Relaxed structures: Ba2IrO4

Films of Ba2IrO4 with (001) faces were cut to different thicknesses. Each has the bulk's composition, and bare surfaces. Indices refer to the conventional cell of the ordered crystal (I4/mmm). The in-plane lattice was held at the bulk's, and all atoms relaxed.

The (001) surface of Ba2IrO4 (I4/mmm), 6.5 Å film, relaxed in LDA:
7
Lattice="3.9461 0 0 0 3.9461 0 0 0 17.0627" pbc="T T F"
O 1.973 1.973 6.511
Ba 0 0 6.632
O 1.973 0 8.531
O 0 1.973 8.531
Ir 1.973 1.973 8.531
Ba 0 0 10.431
O 1.973 1.973 10.552

The (001) surface of Ba2IrO4 (I4/mmm), 6.5 Å film, relaxed in r2SCAN:
7
Lattice="4.0106 0 0 0 4.0106 0 0 0 17.0627" pbc="T T F"
O 2.005 2.005 6.484
Ba 0 0 6.6
O 2.005 0 8.531
O 0 2.005 8.531
Ir 2.005 2.005 8.531
Ba 0 0 10.463
O 2.005 2.005 10.579

The (001) surface of Ba2IrO4 (I4/mmm), 13.1 Å film, relaxed in LDA:
14
Lattice="3.9461 0 0 0 3.9461 0 0 0 23.5928" pbc="T T F"
O 1.973 1.973 6.521
Ba 0 0 6.626
O 1.973 0 8.491
O 0 1.973 8.491
Ir 1.973 1.973 8.532
Ba 0 0 10.43
O 1.973 1.973 10.574
O 0 0 13.019
Ba 1.973 1.973 13.163
Ir 0 0 15.06
O 1.973 0 15.102
O 0 1.973 15.102
Ba 1.973 1.973 16.967
O 0 0 17.072

The (001) surface of Ba2IrO4 (I4/mmm), 13.1 Å film, relaxed in r2SCAN:
14
Lattice="4.0106 0 0 0 4.0106 0 0 0 23.5928" pbc="T T F"
O 2.005 2.005 6.417
Ba 0 0 6.525
O 2.005 0 8.426
O 0 2.005 8.426
Ir 2.005 2.005 8.456
Ba 0 0 10.394
O 2.005 2.005 10.525
O 0 0 13.068
Ba 2.005 2.005 13.199
Ir 0 0 15.137
O 2.005 0 15.166
O 0 2.005 15.166
Ba 2.005 2.005 17.068
O 0 0 17.175

The (001) surface of Ba2IrO4 (I4/mmm), 19.6 Å film, relaxed in LDA:
21
Lattice="3.9461 0 0 0 3.9461 0 0 0 30.1228" pbc="T T F"
O 1.973 1.973 6.521
Ba 0 0 6.629
O 1.973 0 8.495
O 0 1.973 8.495
Ir 1.973 1.973 8.532
Ba 0 0 10.436
O 1.973 1.973 10.571
O 0 0 13.029
Ba 1.973 1.973 13.163
Ir 0 0 15.061
O 1.973 0 15.061
O 0 1.973 15.061
Ba 1.973 1.973 16.96
O 0 0 17.094
O 1.973 1.973 19.552
Ba 0 0 19.687
O 1.973 0 21.628
O 0 1.973 21.628
Ir 1.973 1.973 21.59
Ba 0 0 23.494
O 1.973 1.973 23.602

The (001) surface of Ba2IrO4 (I4/mmm), 19.6 Å film, relaxed in r2SCAN:
21
Lattice="4.0106 0 0 0 4.0106 0 0 0 30.1228" pbc="T T F"
O 2.005 2.005 6.344
Ba 0 0 6.452
O 2.005 0 8.357
O 0 2.005 8.357
Ir 2.005 2.005 8.381
Ba 0 0 10.325
O 2.005 2.005 10.449
O 0 0 13
Ba 2.005 2.005 13.127
Ir 0 0 15.061
O 2.005 0 15.061
O 0 2.005 15.061
Ba 2.005 2.005 16.996
O 0 0 17.123
O 2.005 2.005 19.673
Ba 0 0 19.798
Ir 2.005 2.005 21.741
O 2.005 0 21.766
O 0 2.005 21.766
Ba 0 0 23.671
O 2.005 2.005 23.779
